ZrV2Te6 (C2/m)

The starting structure is a calculated one from the Alexandria database (agm005690220).

How was it computed?
Our DFT code relaxed the cell in r2SCAN+D3(BJ), with our DFT code's soft PAW datasets, plane waves to 500 eV, Gaussian smearing of 0.1 eV. That geometry also served for the hybrid HSE06+D3(BJ) (our DFT code). A copy was also relaxed with rVV10 (our DFT code).

Computing times, on virtual CPUs of a shared AMD EPYC server
Method | k-points | One run
r2SCAN+D3(BJ) (our DFT code) | 8×8×3 | 2.5 min on 2 CPUs
r2SCAN+D3(BJ) (VASP) | 8×8×3 | not given
rVV10 (our DFT code) | 8×8×3 | 1.7 min on 2 CPUs
r2SCAN (our DFT code) | 8×8×3 | 1.8 min on 2 CPUs
MS0 (VASP) | 8×8×3 | not given
HSE06+D3(BJ) (our DFT code) | 8×8×3 | 1.9 min on 16 CPUs
PBEsol+DMFT (w2dynamics) | 10×10×4 | not given
One run is the wall time to compute the 9-atom cell from scratch, at fixed geometry with those k-points, plus any analysis of its bands, orbitals and charges, which differs between methods. DMFT's k-points and times are for primitive cells, which can have fewer atoms, and one run covers its bands and all the iterations of its loop.

r2SCAN+D3(BJ) tends to overstate a metal's moments. HSE06+D3(BJ) tends to make a metal's bands too wide and its moments too large, so a GGA is often nearer to measurement. Bulk ZrV2Te6 was computed with parallel spins. At its relaxed geometry under rVV10, the lower of two antiparallel starts ends within 15 meV per magnetic atom, so the true order is left open. That test may not hold for r2SCAN+D3(BJ), which finds much larger moments.

Where are the atoms?
The crystal is monoclinic (C2/m). Its primitive cell in POSCAR format:
ZrV2Te6
1.0
0 -3.7437 0
-7.3444 1.8718 -0.1753
2.9119 0 -8.8695
V Zr Te
2 1 6
Direct
0.6558 0.3117 0.3196
0.3442 0.6883 0.6804
0 0 0
0.9785 0.957 0.683
0.0215 0.043 0.317
0.7015 0.4031 0.628
0.2985 0.5969 0.372
0.6499 0.2999 0.0238
0.3501 0.7001 0.9762

What does the calculation predict?
Property | Method and value
Formation energy (eV/atom) | r2SCAN+D3(BJ) gives −0.616, rVV10 gives −0.418
Spin moment per atom (μB) | r2SCAN+D3(BJ) gives 0.35, HSE06+D3(BJ) gives 0.37, rVV10 gives 0.31
Volume per atom (Å³) | r2SCAN+D3(BJ) gives 27.31, rVV10 gives 28.19
Bulk modulus (GPa) | rVV10 gives 34

It has no band gap in r2SCAN+D3(BJ), and the states at the Fermi level are mainly V d and Te p. It has none in HSE06+D3(BJ) either. Dynamical mean-field theory (PBEsol+DMFT in w2dynamics; U = 4.9 eV and J = 0.64 eV on V d; a static U of 2 eV on Te p) describes the paramagnet at 600 K. Such results depend on U and J, and some true Mott insulators stay metals. The paramagnet is a metal whose quasiparticles are damped, so its mass enhancement is rough. It has a mass enhancement of 2.5 and unscreened d moments of up to 1.5 μB.

What is known of its stability?
At 0 K, rVV10 finds no imaginary vibration at the zone centre.